Relaxed structures: NbSi5C6

Biaxial strain was applied to NbSi5C6 in the (0001) plane. Positive strain is tensile. Indices refer to the conventional cell of the ordered crystal (P3m1). The atoms and the rest of the lattice relaxed, so that the only stress is the imposed one.

NbSi5C6 (P3m1), relaxed in PBEsol (GPAW):
{"group": "P3m1", "cell": {"a": 3.116, "c": 15.652}, "sites": [["C", "1a", 0, 0, 0.4738], ["C", "1a", 0, 0, 0.7945], ["C", "1b", "1/3", "2/3", 0.1163], ["C", "1b", "1/3", "2/3", 0.6343], ["C", "1c", "2/3", "1/3", 0.2761], ["C", "1c", "2/3", "1/3", 0.9551], ["Nb", "1a", 0, 0, 0.3365], ["Si", "1a", 0, 0, 0.6727], ["Si", "1b", "1/3", "2/3", 0.5116], ["Si", "1b", "1/3", "2/3", 0.9944], ["Si", "1c", "2/3", "1/3", 0.1553], ["Si", "1c", "2/3", "1/3", 0.8334]]}

NbSi5C6 (P3m1), -1.6% biaxial strain in the (0001) plane, relaxed in PBEsol (GPAW):
{"group": "P3m1", "cell": {"a": 3.066, "c": 15.737}, "sites": [["C", "1a", 0, 0, 0.4739], ["C", "1a", 0, 0, 0.7943], ["C", "1b", "1/3", "2/3", 0.1154], ["C", "1b", "1/3", "2/3", 0.6343], ["C", "1c", "2/3", "1/3", 0.2748], ["C", "1c", "2/3", "1/3", 0.9546], ["Nb", "1a", 0, 0, 0.3373], ["Si", "1a", 0, 0, 0.6734], ["Si", "1b", "1/3", "2/3", 0.5125], ["Si", "1b", "1/3", "2/3", 0.9945], ["Si", "1c", "2/3", "1/3", 0.155], ["Si", "1c", "2/3", "1/3", 0.8338]]}

NbSi5C6 (P3m1), -1.6% biaxial strain in the (0001) plane, relaxed in r2SCAN (our DFT code):
{"group": "P3m1", "cell": {"a": 3.068, "c": 15.737}, "sites": [["C", "1a", 0, 0, 0.475], ["C", "1a", 0, 0, 0.7945], ["C", "1b", "1/3", "2/3", 0.115], ["C", "1b", "1/3", "2/3", 0.6349], ["C", "1c", "2/3", "1/3", 0.2737], ["C", "1c", "2/3", "1/3", 0.9545], ["Nb", "1a", 0, 0, 0.3369], ["Si", "1a", 0, 0, 0.6738], ["Si", "1b", "1/3", "2/3", 0.5132], ["Si", "1b", "1/3", "2/3", 0.9941], ["Si", "1c", "2/3", "1/3", 0.1543], ["Si", "1c", "2/3", "1/3", 0.8338]]}

NbSi5C6 (P3m1), -0.8% biaxial strain in the (0001) plane, relaxed in PBEsol (GPAW):
{"group": "P3m1", "cell": {"a": 3.091, "c": 15.694}, "sites": [["C", "1a", 0, 0, 0.4739], ["C", "1a", 0, 0, 0.7944], ["C", "1b", "1/3", "2/3", 0.1159], ["C", "1b", "1/3", "2/3", 0.6343], ["C", "1c", "2/3", "1/3", 0.2754], ["C", "1c", "2/3", "1/3", 0.9548], ["Nb", "1a", 0, 0, 0.3369], ["Si", "1a", 0, 0, 0.6731], ["Si", "1b", "1/3", "2/3", 0.512], ["Si", "1b", "1/3", "2/3", 0.9945], ["Si", "1c", "2/3", "1/3", 0.1551], ["Si", "1c", "2/3", "1/3", 0.8336]]}

NbSi5C6 (P3m1), -0.8% biaxial strain in the (0001) plane, relaxed in r2SCAN (our DFT code):
{"group": "P3m1", "cell": {"a": 3.093, "c": 15.7}, "sites": [["C", "1a", 0, 0, 0.475], ["C", "1a", 0, 0, 0.7946], ["C", "1b", "1/3", "2/3", 0.1153], ["C", "1b", "1/3", "2/3", 0.6349], ["C", "1c", "2/3", "1/3", 0.2743], ["C", "1c", "2/3", "1/3", 0.9547], ["Nb", "1a", 0, 0, 0.3365], ["Si", "1a", 0, 0, 0.6735], ["Si", "1b", "1/3", "2/3", 0.5128], ["Si", "1b", "1/3", "2/3", 0.9941], ["Si", "1c", "2/3", "1/3", 0.1544], ["Si", "1c", "2/3", "1/3", 0.8337]]}

NbSi5C6 (P3m1), +0.8% biaxial strain in the (0001) plane, relaxed in PBEsol (GPAW):
{"group": "P3m1", "cell": {"a": 3.141, "c": 15.61}, "sites": [["C", "1a", 0, 0, 0.4737], ["C", "1a", 0, 0, 0.7945], ["C", "1b", "1/3", "2/3", 0.1166], ["C", "1b", "1/3", "2/3", 0.6342], ["C", "1c", "2/3", "1/3", 0.2767], ["C", "1c", "2/3", "1/3", 0.9553], ["Nb", "1a", 0, 0, 0.3361], ["Si", "1a", 0, 0, 0.6724], ["Si", "1b", "1/3", "2/3", 0.5111], ["Si", "1b", "1/3", "2/3", 0.9944], ["Si", "1c", "2/3", "1/3", 0.1554], ["Si", "1c", "2/3", "1/3", 0.8332]]}

NbSi5C6 (P3m1), +0.8% biaxial strain in the (0001) plane, relaxed in r2SCAN (our DFT code):
{"group": "P3m1", "cell": {"a": 3.142, "c": 15.628}, "sites": [["C", "1a", 0, 0, 0.4747], ["C", "1a", 0, 0, 0.7947], ["C", "1b", "1/3", "2/3", 0.1161], ["C", "1b", "1/3", "2/3", 0.6348], ["C", "1c", "2/3", "1/3", 0.2754], ["C", "1c", "2/3", "1/3", 0.955], ["Nb", "1a", 0, 0, 0.3358], ["Si", "1a", 0, 0, 0.673], ["Si", "1b", "1/3", "2/3", 0.512], ["Si", "1b", "1/3", "2/3", 0.9941], ["Si", "1c", "2/3", "1/3", 0.1548], ["Si", "1c", "2/3", "1/3", 0.8334]]}

NbSi5C6 (P3m1), +1.6% biaxial strain in the (0001) plane, relaxed in PBEsol (GPAW):
{"group": "P3m1", "cell": {"a": 3.166, "c": 15.568}, "sites": [["C", "1a", 0, 0, 0.4736], ["C", "1a", 0, 0, 0.7946], ["C", "1b", "1/3", "2/3", 0.117], ["C", "1b", "1/3", "2/3", 0.6342], ["C", "1c", "2/3", "1/3", 0.2773], ["C", "1c", "2/3", "1/3", 0.9555], ["Nb", "1a", 0, 0, 0.3357], ["Si", "1a", 0, 0, 0.6721], ["Si", "1b", "1/3", "2/3", 0.5107], ["Si", "1b", "1/3", "2/3", 0.9944], ["Si", "1c", "2/3", "1/3", 0.1556], ["Si", "1c", "2/3", "1/3", 0.8331]]}

NbSi5C6 (P3m1), +1.6% biaxial strain in the (0001) plane, relaxed in r2SCAN (our DFT code):
{"group": "P3m1", "cell": {"a": 3.167, "c": 15.592}, "sites": [["C", "1a", 0, 0, 0.4746], ["C", "1a", 0, 0, 0.7947], ["C", "1b", "1/3", "2/3", 0.1164], ["C", "1b", "1/3", "2/3", 0.6347], ["C", "1c", "2/3", "1/3", 0.276], ["C", "1c", "2/3", "1/3", 0.9552], ["Nb", "1a", 0, 0, 0.3354], ["Si", "1a", 0, 0, 0.6727], ["Si", "1b", "1/3", "2/3", 0.5116], ["Si", "1b", "1/3", "2/3", 0.9942], ["Si", "1c", "2/3", "1/3", 0.1551], ["Si", "1c", "2/3", "1/3", 0.8332]]}

NbSi5C6 (P3m1), +1.6% biaxial strain in the (0001) plane, other dimensions held, relaxed in PBEsol (GPAW):
{"group": "P3m1", "cell": {"a": 3.166, "c": 15.651}, "sites": [["C", "1a", 0, 0, 0.4735], ["C", "1a", 0, 0, 0.7945], ["C", "1b", "1/3", "2/3", 0.1169], ["C", "1b", "1/3", "2/3", 0.6341], ["C", "1c", "2/3", "1/3", 0.2771], ["C", "1c", "2/3", "1/3", 0.9554], ["Nb", "1a", 0, 0, 0.3357], ["Si", "1a", 0, 0, 0.6723], ["Si", "1b", "1/3", "2/3", 0.5108], ["Si", "1b", "1/3", "2/3", 0.9945], ["Si", "1c", "2/3", "1/3", 0.1557], ["Si", "1c", "2/3", "1/3", 0.8332]]}

NbSi5C6 (P3m1), +1.6% biaxial strain in the (0001) plane, other dimensions held, relaxed in r2SCAN (our DFT code):
{"group": "P3m1", "cell": {"a": 3.167, "c": 15.664}, "sites": [["C", "1a", 0, 0, 0.4745], ["C", "1a", 0, 0, 0.7947], ["C", "1b", "1/3", "2/3", 0.1163], ["C", "1b", "1/3", "2/3", 0.6347], ["C", "1c", "2/3", "1/3", 0.2759], ["C", "1c", "2/3", "1/3", 0.9552], ["Nb", "1a", 0, 0, 0.3354], ["Si", "1a", 0, 0, 0.6728], ["Si", "1b", "1/3", "2/3", 0.5117], ["Si", "1b", "1/3", "2/3", 0.9942], ["Si", "1c", "2/3", "1/3", 0.1551], ["Si", "1c", "2/3", "1/3", 0.8333]]}
